Computed properties of HfNbCSn (P-6m2)

This crystal was modelled from VNbCSn (P-6m2) by replacing V by Hf.

The geometry is from r2SCAN (500 eV cutoff) under symmetry constraints. Values from the hybrid HSE06 and PBEsol follow a separate relaxation.

Computing times, on virtual CPUs of a shared AMD EPYC server
Method | k-points | One run
r2SCAN | 13×13×3 | 84 s on 1 CPU
PBEsol | 13×13×3 | 44 s on 1 CPU
r2SCAN+SOC | 13×13×3 | 2.7 min on 1 CPU
HSE06 | 11×11×3 | 46 s on 8 CPUs
PBEsol+DMFT (w2dynamics) | 14×14×4 | not given
One run is the wall time to compute the 8-atom cell from scratch, at fixed geometry with those k-points, plus any analysis of its bands, orbitals and charges, which differs between methods. DMFT's k-points and times are for primitive cells, which can have fewer atoms, and one run covers its bands and all the iterations of its loop.

The formation energy's elemental references include diamond-cubic C. The resistivity is only the part that phonons cause in a perfect, ordered crystal, by the Boltzmann equation with harmonic phonons and no thermal expansion. In tests, half of 74 compounds measured 1.1 to 2 times r2SCAN's value, or 1.2 to 2.1 times PBEsol's, in part from their defects. A quarter measured more, carbides often several times as much, and a few about a third less than was computed. Spin-orbit coupling is left out, and can matter with Hf: in tests with Ta, W, Re, Ir and Pt, leaving it out put the resistivity 4 to 36% low. The mean over directions is the inverse of the mean conductivity, and is near a polycrystal's value. HSE06 tends to make a metal's bands too wide and its moments too large, so a GGA is often nearer to measurement.

The crystal is hexagonal (P-6m2). Its primitive cell in POSCAR format:
HfNbCSn
1.0
3.2583 0 0
-1.6291 2.8217 0
0 0 14.341
C Hf Nb Sn
2 2 2 2
Direct
0.6667 0.3333 0.2543
0.6667 0.3333 0.7457
0.3333 0.6667 0.1683
0.3333 0.6667 0.8317
0 0 0.3383
0 0 0.6617
0 0 0
0.3333 0.6667 0.5

At 0 K, r2SCAN finds no imaginary vibration in a supercell of 400 atoms.

Method | Formation energy (eV/atom) | Volume per atom (Å³) | Resistivity from phonons at 300 K (mean over directions), in μΩ cm | Bulk modulus (GPa)
r2SCAN | −0.672 | 16.48 | 40.5 | n/a
HSE06 | −0.681 | 16.37 | n/a | n/a
PBEsol | −0.681 | 16.13 | 33.1 | 164

It has no band gap in r2SCAN, and the states at the Fermi level are mainly Nb d and Hf d. It has none in HSE06 either. Dynamical mean-field theory (PBEsol+DMFT in w2dynamics; U = 3 eV and J = 0.48 eV on Nb d) describes the paramagnet at 600 K. Such results depend on U and J. The paramagnet is a Fermi liquid. It has a mass enhancement of 1.1 and no large unscreened d moment.